Hexagonal Zn4InMnO7 from first principles

The starting structure is that of Zn4InGaO7 (P63/mmc), with Ga replaced by Mn.

Method
VASP relaxed the atoms and the lattice in PBE+U, with PBE PAW potentials (O, Mn_pv, Zn, In_d), a 520 eV cutoff, Gaussian smearing of 0.05 eV, U = 3.9 eV on Mn d and 8×8×1 k-points along the computed cell's own vectors. r2SCAN was run once at that geometry, with no U, from the same starting spins. The spins are collinear and spin–orbit coupling is left out, so no moment has an orbital part. An atom's moment is the part within a sphere round it, so the atoms' moments needn't add up to the cell's. In a test, such moments on V to Ni lay typically 0.2 to 0.4 μB from measured ordered moments. In a test, a search of spin orders like the one below ended with antiparallel spins for three in four known antiferromagnets, and with parallel ones for seven in eight ferromagnets.

Computing times, on virtual CPUs of a shared server
Method | k-points | Work | Runs | Total CPU time
PBE+U (VASP) | 8×8×1 | 1 cell of 26 atoms, relaxed | 4 | 3.3 h
r2SCAN (VASP) | 8×8×1 | 1 cell of 26 atoms, fixed geometry | 1 | 3.1 h
A total includes any relaxation, mostly from another method's geometry, and further runs for band edges, spin states, other properties or references, whose cells and meshes can differ.

In a metal, r2SCAN tends to overstate moments. The PBE+U formation energy is against the pure elements, each relaxed by the same method but with no U on Mn. It includes the fitted corrections of Wang et al. (2021) that the Materials Project uses: −0.687 eV for each O and −1.668 eV for each Mn. In a test on known compounds, such values lay typically 0.05 eV per atom from measured enthalpies, and over 0.18 in one case of ten. It doesn't show whether the crystal is stable against other compounds.

Structure
The crystal is hexagonal (P63/mmc). Its 26-atom cell in POSCAR format:
Zn4InMnO7
1.0
3.3718 0 0
-1.6859 2.9201 0
0 0 32.8844
O Mn Zn In
14 2 8 2
Direct
0.3333 0.6667 0.9671
0.6667 0.3333 0.0329
0.6667 0.3333 0.4671
0.3333 0.6667 0.5329
0 0 0.8882
0 0 0.1118
0 0 0.3882
0 0 0.6118
0.3333 0.6667 0.81
0.6667 0.3333 0.19
0.6667 0.3333 0.31
0.3333 0.6667 0.69
0 0 0.75
0 0 0.25
0.3333 0.6667 0.75
0.6667 0.3333 0.25
0.3333 0.6667 0.9067
0.6667 0.3333 0.0933
0.6667 0.3333 0.4067
0.3333 0.6667 0.5933
0 0 0.8275
0 0 0.1725
0 0 0.3275
0 0 0.6725
0 0 0
0 0 0.5

Spin moments in μB, in the same order of atoms:
PBE+U: 0.00 0.00 0.00 0.00 0.00 0.00 0.00 0.00 −0.05 −0.05 −0.05 −0.05 0.01 0.01 3.92 3.92 0.00 0.00 0.00 0.00 0.01 0.01 0.01 0.01 0.00 0.00
r2SCAN: 0.00 0.00 0.00 0.00 0.00 0.00 0.00 0.00 −0.02 −0.02 −0.02 −0.02 0.07 0.07 3.76 3.76 0.00 0.00 0.00 0.00 0.01 0.01 0.01 0.01 0.00 0.00

Results
Property | Method and value
Net spin moment of the 26-atom cell | PBE+U gives 7.97 μB, r2SCAN gives 7.96 μB
Formation energy | PBE+U gives −1.856 eV/atom
Volume | PBE+U gives 12.45 Å³ per atom

In PBE+U the state given has parallel spins, and no gap or one of under 0.1 eV. Its spins started with sizes of 5 μB on Mn. The crystal was first relaxed from a start with parallel spins, and one other pattern of signs was then tried at that geometry. The first state is the one given. The other had antiparallel spins that cancel, and lay within 1 meV per atom of Mn of it, above or below. So small a difference leaves the true order open. The relaxation kept the symmetry of the atoms and their starting spins. Any distortions of under 0.02 Å were then averaged out.